Relaxed structures: ZrVRu2

In ZrVRu2, every Zr atom was replaced by Ga, Nb or Ta. Each began in the structure of ZrVRu2, and the atoms and the lattice relaxed within its symmetry.

ZrVRu2 (P4/mmm), spin-polarized, relaxed in LDA (VASP):
{"group": "P4/mmm", "cell": {"a": 4.359, "c": 3.099}, "sites": [["Ru", "2e", 0, 0.5, 0.5], ["V", "1c", 0.5, 0.5, 0], ["Zr", "1a", 0, 0, 0]]}

ZrVRu2 (P4/mmm), spin-polarized, relaxed in HSE12s (our DFT code):
{"group": "P4/mmm", "cell": {"a": 4.441, "c": 3.155}, "sites": [["Ru", "2e", 0, 0.5, 0.5], ["V", "1c", 0.5, 0.5, 0], ["Zr", "1a", 0, 0, 0]]}

VGaRu2 (P4/mmm), relaxed in PBEsol (our DFT code):
{"group": "P4/mmm", "cell": {"a": 4.175, "c": 3.024}, "sites": [["Ga", "1a", 0, 0, 0], ["Ru", "2e", 0, 0.5, 0.5], ["V", "1c", 0.5, 0.5, 0]]}

VGaRu2 (P4/mmm), relaxed in LDA (VASP):
{"group": "P4/mmm", "cell": {"a": 4.148, "c": 3.009}, "sites": [["Ga", "1a", 0, 0, 0], ["Ru", "2e", 0, 0.5, 0.5], ["V", "1c", 0.5, 0.5, 0]]}

VGaRu2 (P4/mmm), relaxed in HSE06 (our DFT code):
{"group": "P4/mmm", "cell": {"a": 4.186, "c": 3.017}, "sites": [["Ga", "1a", 0, 0, 0], ["Ru", "2e", 0, 0.5, 0.5], ["V", "1c", 0.5, 0.5, 0]]}

VGaRu2 (P4/mmm), relaxed in HSE12s (our DFT code):
{"group": "P4/mmm", "cell": {"a": 4.177, "c": 3.004}, "sites": [["Ga", "1a", 0, 0, 0], ["Ru", "2e", 0, 0.5, 0.5], ["V", "1c", 0.5, 0.5, 0]]}

NbVRu2 (P4/mmm), unstable to distortion according to a learned potential, relaxed in r2SCAN (our DFT code):
{"group": "P4/mmm", "cell": {"a": 4.238, "c": 3.255}, "sites": [["Nb", "1a", 0, 0, 0], ["Ru", "2e", 0, 0.5, 0.5], ["V", "1c", 0.5, 0.5, 0]]}

NbVRu2 (P4/mmm), unstable to distortion according to a learned potential, relaxed in PBEsol (our DFT code):
{"group": "P4/mmm", "cell": {"a": 4.209, "c": 3.245}, "sites": [["Nb", "1a", 0, 0, 0], ["Ru", "2e", 0, 0.5, 0.5], ["V", "1c", 0.5, 0.5, 0]]}

NbVRu2 (P4/mmm), unstable to distortion according to a learned potential, relaxed in LDA (VASP):
{"group": "P4/mmm", "cell": {"a": 4.189, "c": 3.237}, "sites": [["Nb", "1a", 0, 0, 0], ["Ru", "2e", 0, 0.5, 0.5], ["V", "1c", 0.5, 0.5, 0]]}

NbVRu2 (P4/mmm), unstable to distortion according to a learned potential, relaxed in HSE06 (our DFT code):
{"group": "P4/mmm", "cell": {"a": 4.205, "c": 3.256}, "sites": [["Nb", "1a", 0, 0, 0], ["Ru", "2e", 0, 0.5, 0.5], ["V", "1c", 0.5, 0.5, 0]]}

NbVRu2 (P4/mmm), unstable to distortion according to a learned potential, relaxed in HSE12s (our DFT code):
{"group": "P4/mmm", "cell": {"a": 4.267, "c": 3.162}, "sites": [["Nb", "1a", 0, 0, 0], ["Ru", "2e", 0, 0.5, 0.5], ["V", "1c", 0.5, 0.5, 0]]}

TaVRu2 (P4/mmm), unstable to distortion according to a learned potential, relaxed in r2SCAN (our DFT code):
{"group": "P4/mmm", "cell": {"a": 4.24, "c": 3.25}, "sites": [["Ru", "2e", 0, 0.5, 0.5], ["Ta", "1a", 0, 0, 0], ["V", "1c", 0.5, 0.5, 0]]}

TaVRu2 (P4/mmm), unstable to distortion according to a learned potential, relaxed in PBEsol (our DFT code):
{"group": "P4/mmm", "cell": {"a": 4.209, "c": 3.248}, "sites": [["Ru", "2e", 0, 0.5, 0.5], ["Ta", "1a", 0, 0, 0], ["V", "1c", 0.5, 0.5, 0]]}

TaVRu2 (P4/mmm), unstable to distortion according to a learned potential, relaxed in LDA (VASP):
{"group": "P4/mmm", "cell": {"a": 4.188, "c": 3.226}, "sites": [["Ru", "2e", 0, 0.5, 0.5], ["Ta", "1a", 0, 0, 0], ["V", "1c", 0.5, 0.5, 0]]}

TaVRu2 (P4/mmm), unstable to distortion according to a learned potential, relaxed in HSE06 (our DFT code):
{"group": "P4/mmm", "cell": {"a": 4.21, "c": 3.258}, "sites": [["Ru", "2e", 0, 0.5, 0.5], ["Ta", "1a", 0, 0, 0], ["V", "1c", 0.5, 0.5, 0]]}

TaVRu2 (P4/mmm), unstable to distortion according to a learned potential, relaxed in HSE12s (our DFT code):
{"group": "P4/mmm", "cell": {"a": 4.28, "c": 3.156}, "sites": [["Ru", "2e", 0, 0.5, 0.5], ["Ta", "1a", 0, 0, 0], ["V", "1c", 0.5, 0.5, 0]]}

TaVRu2 (P4/mmm), held on the lattice of ZrVRu2, spin-polarized, relaxed in r2SCAN (our DFT code):
{"group": "P4/mmm", "cell": {"a": 4.432, "c": 3.144}, "sites": [["Ru", "2e", 0, 0.5, 0.5], ["Ta", "1a", 0, 0, 0], ["V", "1c", 0.5, 0.5, 0]]}

TaVRu2 (P4/mmm), held on the lattice of ZrVRu2, spin-polarized, relaxed in PBEsol (our DFT code):
{"group": "P4/mmm", "cell": {"a": 4.391, "c": 3.116}, "sites": [["Ru", "2e", 0, 0.5, 0.5], ["Ta", "1a", 0, 0, 0], ["V", "1c", 0.5, 0.5, 0]]}

TaVRu2 (P4/mmm), held on the lattice of ZrVRu2, spin-polarized, relaxed in LDA (VASP):
{"group": "P4/mmm", "cell": {"a": 4.359, "c": 3.099}, "sites": [["Ru", "2e", 0, 0.5, 0.5], ["Ta", "1a", 0, 0, 0], ["V", "1c", 0.5, 0.5, 0]]}

TaVRu2 (P4/mmm), held on the lattice of ZrVRu2, spin-polarized, relaxed in HSE06 (our DFT code):
{"group": "P4/mmm", "cell": {"a": 4.432, "c": 3.147}, "sites": [["Ru", "2e", 0, 0.5, 0.5], ["Ta", "1a", 0, 0, 0], ["V", "1c", 0.5, 0.5, 0]]}

TaVRu2 (P4/mmm), held on the lattice of ZrVRu2, spin-polarized, relaxed in HSE12s (our DFT code):
{"group": "P4/mmm", "cell": {"a": 4.441, "c": 3.156}, "sites": [["Ru", "2e", 0, 0.5, 0.5], ["Ta", "1a", 0, 0, 0], ["V", "1c", 0.5, 0.5, 0]]}
